Ta2NbWO8 (Pmmm)

Ta2NbWO8 was modelled from TaNbO4 (Pmmm; itself made from NbO2 by substitution) by replacing 50% of the Nb by W in an ordered pattern.

Method
VASP relaxed the cell in r2SCAN, with PBE PAW potentials (O, Nb_sv, Ta_pv, W_sv), a 520 eV cutoff, Gaussian smearing of 0.1 eV. A copy was also relaxed with the machine-learned potential CHGNet 0.3.0.

Computing times, on virtual CPUs of a shared server
Method | k-points | One run
r2SCAN (VASP) | 11×4×4 | not given
r2SCAN (GPAW) | 11×4×4 | 11 min on 8 CPUs
rSCAN (VASP) | 11×4×4 | not given
CHGNet 0.3.0 | n/a | under 1 s on 1 CPU
One run is the wall time to compute the 12-atom cell from scratch, at fixed geometry with those k-points, plus any analysis of its bands, orbitals and charges, which differs between methods.

A machine-learned potential finds that this structure, once disturbed, distorts and gains at least 12 meV per atom. The density of states is a broadened average over interpolated bands, and can be 20% or more from the value at the Fermi level itself.

Structure
Orthorhombic, Pmmm (No. 47), with a = 2.825 Å, b = 7.019 Å, c = 7.030 Å
O 2m (0, 0.283, 0), 2t (1/2, 1/2, 0.286), 2n (0, 0.218, 1/2), 2s (1/2, 0, 0.212)
W 1a (0, 0, 0)
Nb 1d (1/2, 0, 1/2)
Ta 1f (1/2, 1/2, 0), 1g (0, 1/2, 1/2)

Properties
Method | Formation energy (eV/atom) | Volume per atom (Å³) | Density of states within 0.4 eV of E_F (states/eV per atom)
r2SCAN | −2.600 | 11.62 | 0.40
CHGNet 0.3.0 | n/a | 12.37 | n/a

It has no band gap in r2SCAN, and the states at the Fermi level are mainly W d, Ta d and Nb d.

Stability
At 0 K, CHGNet 0.3.0 finds it unstable, with imaginary vibration at the zone centre (down to 58i cm⁻¹).